Relaxed structures: CrTiCN

Biaxial strain was applied to CrTiCN in the (001) plane. Positive strain is tensile. Indices refer to the conventional cell of the ordered crystal (Pmmm). The atoms and the rest of the lattice relaxed, so that the only stress is the imposed one.

CrTiCN (Pmmm), -1.2% biaxial strain in the (001) plane, spin-polarized, relaxed in PBE (VASP):
{"group": "Pmmm", "cell": {"a": 2.94, "b": 2.996, "c": 4.196}, "sites": [["C", "1c", 0, 0, 0.5], ["Cr", "1a", 0, 0, 0], ["N", "1f", 0.5, 0.5, 0], ["Ti", "1h", 0.5, 0.5, 0.5]]}

CrTiCN (Pmmm), +1.2% biaxial strain in the (001) plane, spin-polarized, relaxed in PBE (VASP):
{"group": "Pmmm", "cell": {"a": 3.012, "b": 3.069, "c": 4.157}, "sites": [["C", "1c", 0, 0, 0.5], ["Cr", "1a", 0, 0, 0], ["N", "1f", 0.5, 0.5, 0], ["Ti", "1h", 0.5, 0.5, 0.5]]}

CrTiCN (Pmmm), +2.4% biaxial strain in the (001) plane, spin-polarized, relaxed in PBE (VASP):
{"group": "Pmmm", "cell": {"a": 3.047, "b": 3.105, "c": 4.139}, "sites": [["C", "1c", 0, 0, 0.5], ["Cr", "1a", 0, 0, 0], ["N", "1f", 0.5, 0.5, 0], ["Ti", "1h", 0.5, 0.5, 0.5]]}

CrTiCN (Pmmm), +2.4% biaxial strain in the (001) plane, other dimensions held, spin-polarized, relaxed in PBE (VASP):
{"group": "Pmmm", "cell": {"a": 3.047, "b": 3.105, "c": 4.176}, "sites": [["C", "1c", 0, 0, 0.5], ["Cr", "1a", 0, 0, 0], ["N", "1f", 0.5, 0.5, 0], ["Ti", "1h", 0.5, 0.5, 0.5]]}
